Relaxed structures: ZnIn2GeO6

A uniaxial stress strained ZnIn2GeO6 along [0001]. Positive strain is tensile. Indices refer to the conventional cell of the ordered crystal (R3). The atoms and the rest of the lattice relaxed, so that the only stress is the imposed one.

ZnIn2GeO6 (R3), relaxed in HSE06 (VASP):
{"group": "R3", "cell": {"a": 5.273, "c": 13.997}, "sites": [["Ge", "3a", 0, 0, 0.4761], ["In", "3a", 0, 0, 0.2645], ["In", "3a", 0, 0, 0.773], ["O", "9b", 0.0082, 0.3787, 0.2088], ["O", "9b", 0.0586, 0.6826, 0.0509], ["Zn", "3a", 0, 0, 0.9968]]}

ZnIn2GeO6 (R3), relaxed in PBEsol (Quantum ESPRESSO):
{"group": "R3", "cell": {"a": 5.275, "c": 13.896}, "sites": [["Ge", "3a", 0, 0, 0.4767], ["In", "3a", 0, 0, 0.2634], ["In", "3a", 0, 0, 0.7714], ["O", "9b", 0.0044, 0.379, 0.2103], ["O", "9b", 0.0586, 0.6846, 0.0506], ["Zn", "3a", 0, 0, 0.9953]]}

ZnIn2GeO6 (R3), relaxed in r2SCAN (VASP):
{"group": "R3", "cell": {"a": 5.283, "c": 13.946}, "sites": [["Ge", "3a", 0, 0, 0.4764], ["In", "3a", 0, 0, 0.2637], ["In", "3a", 0, 0, 0.7714], ["O", "9b", 0.0063, 0.3803, 0.21], ["O", "9b", 0.0597, 0.6861, 0.0511], ["Zn", "3a", 0, 0, 0.9946]]}

ZnIn2GeO6 (R3), -0.8% uniaxial strain along [0001], relaxed in HSE06 (VASP):
{"group": "R3", "cell": {"a": 5.28, "c": 13.887}, "sites": [["Ge", "3a", 0, 0, 0.4764], ["In", "3a", 0, 0, 0.2638], ["In", "3a", 0, 0, 0.7722], ["O", "9b", 0.0079, 0.3792, 0.2093], ["O", "9b", 0.059, 0.6833, 0.051], ["Zn", "3a", 0, 0, 0.9962]]}

ZnIn2GeO6 (R3), -0.8% uniaxial strain along [0001], relaxed in PBEsol (Quantum ESPRESSO):
{"group": "R3", "cell": {"a": 5.283, "c": 13.785}, "sites": [["Ge", "3a", 0, 0, 0.523], ["In", "3a", 0, 0, 0.2294], ["In", "3a", 0, 0, 0.7373], ["O", "9b", 0.0184, 0.7256, 0.6161], ["O", "9b", 0.0461, 0.3374, 0.1225], ["Zn", "3a", 0, 0, 0.005]]}

ZnIn2GeO6 (R3), -0.8% uniaxial strain along [0001], relaxed in r2SCAN (VASP):
{"group": "R3", "cell": {"a": 5.291, "c": 13.835}, "sites": [["Ge", "3a", 0, 0, 0.5233], ["In", "3a", 0, 0, 0.2293], ["In", "3a", 0, 0, 0.737], ["O", "9b", 0.0198, 0.7267, 0.6155], ["O", "9b", 0.0474, 0.3394, 0.1229], ["Zn", "3a", 0, 0, 0.0056]]}

ZnIn2GeO6 (R3), -1.6% uniaxial strain along [0001], relaxed in HSE06 (VASP):
{"group": "R3", "cell": {"a": 5.287, "c": 13.775}, "sites": [["Ge", "3a", 0, 0, 0.4767], ["In", "3a", 0, 0, 0.2631], ["In", "3a", 0, 0, 0.7713], ["O", "9b", 0.0075, 0.3798, 0.2098], ["O", "9b", 0.0594, 0.6839, 0.0511], ["Zn", "3a", 0, 0, 0.9956]]}

ZnIn2GeO6 (R3), -1.6% uniaxial strain along [0001], relaxed in PBEsol (Quantum ESPRESSO):
{"group": "R3", "cell": {"a": 5.292, "c": 13.674}, "sites": [["Ge", "3a", 0, 0, 0.5227], ["In", "3a", 0, 0, 0.2303], ["In", "3a", 0, 0, 0.7381], ["O", "9b", 0.0189, 0.7259, 0.616], ["O", "9b", 0.0465, 0.3372, 0.1221], ["Zn", "3a", 0, 0, 0.0053]]}

ZnIn2GeO6 (R3), -1.6% uniaxial strain along [0001], relaxed in r2SCAN (VASP):
{"group": "R3", "cell": {"a": 5.3, "c": 13.724}, "sites": [["Ge", "3a", 0, 0, 0.5231], ["In", "3a", 0, 0, 0.2301], ["In", "3a", 0, 0, 0.7378], ["O", "9b", 0.0202, 0.727, 0.6155], ["O", "9b", 0.0478, 0.3393, 0.1224], ["Zn", "3a", 0, 0, 0.0057]]}

ZnIn2GeO6 (R3), -2.4% uniaxial strain along [0001], relaxed in HSE06 (VASP):
{"group": "R3", "cell": {"a": 5.295, "c": 13.663}, "sites": [["Ge", "3a", 0, 0, 0.523], ["In", "3a", 0, 0, 0.2296], ["In", "3a", 0, 0, 0.7376], ["O", "9b", 0.0178, 0.7264, 0.6155], ["O", "9b", 0.0468, 0.3405, 0.123], ["Zn", "3a", 0, 0, 0.0049]]}

ZnIn2GeO6 (R3), -2.4% uniaxial strain along [0001], relaxed in PBEsol (Quantum ESPRESSO):
{"group": "R3", "cell": {"a": 5.3, "c": 13.563}, "sites": [["Ge", "3a", 0, 0, 0.4776], ["In", "3a", 0, 0, 0.2611], ["In", "3a", 0, 0, 0.769], ["O", "9b", 0.0037, 0.3801, 0.2117], ["O", "9b", 0.0595, 0.6859, 0.0507], ["Zn", "3a", 0, 0, 0.9946]]}

ZnIn2GeO6 (R3), -2.4% uniaxial strain along [0001], relaxed in r2SCAN (VASP):
{"group": "R3", "cell": {"a": 5.308, "c": 13.612}, "sites": [["Ge", "3a", 0, 0, 0.5227], ["In", "3a", 0, 0, 0.231], ["In", "3a", 0, 0, 0.7386], ["O", "9b", 0.0207, 0.7274, 0.6154], ["O", "9b", 0.0482, 0.339, 0.122], ["Zn", "3a", 0, 0, 0.006]]}

ZnIn2GeO6 (R3), -2.4% uniaxial strain along [0001], other dimensions held, relaxed in HSE06 (VASP):
{"group": "R3", "cell": {"a": 5.273, "c": 13.663}, "sites": [["Ge", "3a", 0, 0, 0.477], ["In", "3a", 0, 0, 0.2624], ["In", "3a", 0, 0, 0.77], ["O", "9b", 0.0064, 0.3805, 0.2107], ["O", "9b", 0.06, 0.6854, 0.0514], ["Zn", "3a", 0, 0, 0.9938]]}

ZnIn2GeO6 (R3), -2.4% uniaxial strain along [0001], other dimensions held, relaxed in PBEsol (Quantum ESPRESSO):
{"group": "R3", "cell": {"a": 5.275, "c": 13.563}, "sites": [["Ge", "3a", 0, 0, 0.5224], ["In", "3a", 0, 0, 0.2314], ["In", "3a", 0, 0, 0.7388], ["O", "9b", 0.0201, 0.7265, 0.6158], ["O", "9b", 0.0472, 0.3365, 0.1214], ["Zn", "3a", 0, 0, 0.0064]]}

ZnIn2GeO6 (R3), -2.4% uniaxial strain along [0001], other dimensions held, relaxed in r2SCAN (VASP):
{"group": "R3", "cell": {"a": 5.283, "c": 13.612}, "sites": [["Ge", "3a", 0, 0, 0.4772], ["In", "3a", 0, 0, 0.2614], ["In", "3a", 0, 0, 0.7687], ["O", "9b", 0.0052, 0.382, 0.2116], ["O", "9b", 0.061, 0.6882, 0.0514], ["Zn", "3a", 0, 0, 0.993]]}
